Relaxed structures: Cs3AlF6

In Cs3AlF6, every Cs atom was replaced by Na, K or Rb. Each began in the structure of Cs3AlF6, and the atoms and the lattice relaxed within its symmetry.

Cs3AlF6 (I4/mmm), unstable to distortion according to a learned potential, relaxed in HSE06 (VASP):
{"group": "I4/mmm", "cell": {"a": 6.489, "c": 9.906}, "sites": [["Al", "2b", 0, 0, 0.5], ["Cs", "2a", 0, 0, 0], ["Cs", "4d", 0, 0.5, 0.25], ["F", "4e", 0, 0, 0.3086], ["F", "8j", 0, 0.2773, 0.5]]}

Cs3AlF6 (I4/mmm), unstable to distortion according to a learned potential, relaxed in vdW-DF-cx (SIESTA):
{"group": "I4/mmm", "cell": {"a": 6.276, "c": 9.979}, "sites": [["Al", "2b", 0, 0, 0.5], ["Cs", "2a", 0, 0, 0], ["Cs", "4d", 0, 0.5, 0.25], ["F", "4e", 0, 0, 0.3048], ["F", "8j", 0, 0.2891, 0.5]]}

Na3AlF6 (I4/mmm), unstable to distortion according to a learned potential, relaxed in PBEsol (VASP):
{"group": "I4/mmm", "cell": {"a": 6.093, "c": 7.749}, "sites": [["Al", "2b", 0, 0, 0.5], ["F", "4e", 0, 0, 0.2643], ["F", "8j", 0, 0.2958, 0.5], ["Na", "2a", 0, 0, 0], ["Na", "4d", 0, 0.5, 0.25]]}

Na3AlF6 (I4/mmm), unstable to distortion according to a learned potential, relaxed in r2SCAN (VASP):
{"group": "I4/mmm", "cell": {"a": 6.042, "c": 7.718}, "sites": [["Al", "2b", 0, 0, 0.5], ["F", "4e", 0, 0, 0.2643], ["F", "8j", 0, 0.2963, 0.5], ["Na", "2a", 0, 0, 0], ["Na", "4d", 0, 0.5, 0.25]]}

Na3AlF6 (I4/mmm), unstable to distortion according to a learned potential, relaxed in vdW-DF-cx (SIESTA):
{"group": "I4/mmm", "cell": {"a": 6.096, "c": 7.882}, "sites": [["Al", "2b", 0, 0, 0.5], ["F", "4e", 0, 0, 0.2635], ["F", "8j", 0, 0.2979, 0.5], ["Na", "2a", 0, 0, 0], ["Na", "4d", 0, 0.5, 0.25]]}

K3AlF6 (I4/mmm), unstable to distortion according to a learned potential, relaxed in PBEsol (VASP):
{"group": "I4/mmm", "cell": {"a": 6.184, "c": 8.786}, "sites": [["Al", "2b", 0, 0, 0.5], ["F", "4e", 0, 0, 0.2852], ["F", "8j", 0, 0.2901, 0.5], ["K", "2a", 0, 0, 0], ["K", "4d", 0, 0.5, 0.25]]}

K3AlF6 (I4/mmm), unstable to distortion according to a learned potential, relaxed in r2SCAN (VASP):
{"group": "I4/mmm", "cell": {"a": 6.12, "c": 8.853}, "sites": [["Al", "2b", 0, 0, 0.5], ["F", "4e", 0, 0, 0.287], ["F", "8j", 0, 0.2909, 0.5], ["K", "2a", 0, 0, 0], ["K", "4d", 0, 0.5, 0.25]]}

K3AlF6 (I4/mmm), unstable to distortion according to a learned potential, relaxed in vdW-DF-cx (SIESTA):
{"group": "I4/mmm", "cell": {"a": 6.129, "c": 8.921}, "sites": [["Al", "2b", 0, 0, 0.5], ["F", "4e", 0, 0, 0.2831], ["F", "8j", 0, 0.2944, 0.5], ["K", "2a", 0, 0, 0], ["K", "4d", 0, 0.5, 0.25]]}

Rb3AlF6 (I4/mmm), unstable to distortion according to a learned potential, relaxed in PBEsol (VASP):
{"group": "I4/mmm", "cell": {"a": 6.248, "c": 9.276}, "sites": [["Al", "2b", 0, 0, 0.5], ["F", "4e", 0, 0, 0.2947], ["F", "8j", 0, 0.2872, 0.5], ["Rb", "2a", 0, 0, 0], ["Rb", "4d", 0, 0.5, 0.25]]}

Rb3AlF6 (I4/mmm), unstable to distortion according to a learned potential, relaxed in r2SCAN (VASP):
{"group": "I4/mmm", "cell": {"a": 6.196, "c": 9.378}, "sites": [["Al", "2b", 0, 0, 0.5], ["F", "4e", 0, 0, 0.2975], ["F", "8j", 0, 0.2878, 0.5], ["Rb", "2a", 0, 0, 0], ["Rb", "4d", 0, 0.5, 0.25]]}

Rb3AlF6 (I4/mmm), unstable to distortion according to a learned potential, relaxed in vdW-DF-cx (SIESTA):
{"group": "I4/mmm", "cell": {"a": 6.192, "c": 9.409}, "sites": [["Al", "2b", 0, 0, 0.5], ["F", "4e", 0, 0, 0.2928], ["F", "8j", 0, 0.2919, 0.5], ["Rb", "2a", 0, 0, 0], ["Rb", "4d", 0, 0.5, 0.25]]}

Rb3AlF6 (I4/mmm), held on the lattice of Cs3AlF6, relaxed in HSE06 (VASP):
{"group": "I4/mmm", "cell": {"a": 6.49, "c": 9.905}, "sites": [["Al", "2b", 0, 0, 0.5], ["F", "4e", 0, 0, 0.3059], ["F", "8j", 0, 0.2787, 0.5], ["Rb", "2a", 0, 0, 0], ["Rb", "4d", 0, 0.5, 0.25]]}

Rb3AlF6 (I4/mmm), held on the lattice of Cs3AlF6, relaxed in PBEsol (VASP):
{"group": "I4/mmm", "cell": {"a": 6.356, "c": 9.87}, "sites": [["Al", "2b", 0, 0, 0.5], ["F", "4e", 0, 0, 0.3041], ["F", "8j", 0, 0.2847, 0.5], ["Rb", "2a", 0, 0, 0], ["Rb", "4d", 0, 0.5, 0.25]]}

Rb3AlF6 (I4/mmm), held on the lattice of Cs3AlF6, relaxed in r2SCAN (VASP):
{"group": "I4/mmm", "cell": {"a": 6.323, "c": 10.047}, "sites": [["Al", "2b", 0, 0, 0.5], ["F", "4e", 0, 0, 0.3084], ["F", "8j", 0, 0.2848, 0.5], ["Rb", "2a", 0, 0, 0], ["Rb", "4d", 0, 0.5, 0.25]]}

Rb3AlF6 (I4/mmm), held on the lattice of Cs3AlF6, relaxed in vdW-DF-cx (SIESTA):
{"group": "I4/mmm", "cell": {"a": 6.278, "c": 9.976}, "sites": [["Al", "2b", 0, 0, 0.5], ["F", "4e", 0, 0, 0.3008], ["F", "8j", 0, 0.2902, 0.5], ["Rb", "2a", 0, 0, 0], ["Rb", "4d", 0, 0.5, 0.25]]}
